Relaxed structures: NiSnTe4

One point defect at a time was put into NiSnTe4: Sn vacancy; Te vacancy (next to 2 Ni). The perfect cell has 24 atoms. Its lattice was held, and the atoms relaxed.

NiSnTe4 (P2/m), relaxed in PBEsol:
{"group": "P2/m", "cell": {"a": 5.302, "b": 4.018, "c": 7.223, "beta": 91.75}, "sites": [["Ni", "1a", 0, 0, 0], ["Sn", "1f", 0, 0.5, 0.5], ["Te", "2m", 0.2998, 0, 0.2955], ["Te", "2n", 0.2579, 0.5, 0.8681]]}

A neutral Sn vacancy in NiSnTe4 (P2/m), 24-atom cell, relaxed in PBEsol:
{"group": "C2/m", "cell": {"a": 10.604, "b": 16.071, "c": 8.828, "beta": 125.14}, "sites": [["Ni", "8j", 0.2499, 0.3739, 0.9897], ["Sn", "2d", 0, 0.5, 0.5], ["Sn", "4h", 0, 0.2403, 0.5], ["Te", "4i", 0.0546, 0.5, 0.8648], ["Te", "4i", 0.0553, 0, 0.8801], ["Te", "8j", 0.0504, 0.2526, 0.8652], ["Te", "8j", 0.2459, 0.1134, 0.7166], ["Te", "8j", 0.2483, 0.3709, 0.6961]]}

A neutral Te vacancy (next to 2 Ni) in NiSnTe4 (P2/m), 24-atom cell, relaxed in PBEsol:
23
Lattice="-5.1197 0 -7.1922 5.4844 0 -7.2487 -5.3021 -8.0354 0.0283" pbc="T T T"
Te -1.123 -1.923 -13.433
Te -3.377 -3.941 -12.34
Sn 0.213 -2.042 -10.828
Sn -4.769 -6.027 -10.64
Te -6.585 -8.018 -9.283
Te -1.37 -7.972 -9.306
Te -1.37 -4.081 -9.306
Te -3.759 -2.02 -8.19
Te 1.543 -1.997 -8.218
Ni 0.211 -4.003 -7.215
Ni -5.24 -3.858 -7.166
Ni 0.062 -0.16 -7.195
Ni -5.091 -0.015 -7.187
Te -6.369 -6.027 -6.339
Te -1.305 -2.095 -6.212
Te -1.093 -6.027 -6.108
Te -3.648 -8 -5.244
Te -3.648 -4.053 -5.244
Te -3.559 -0.077 -5.12
Sn -5.226 -6.027 -3.581
Sn 0.031 -1.976 -3.608
Te -1.466 -4.035 -2.091
Te -3.883 -6.027 -0.92
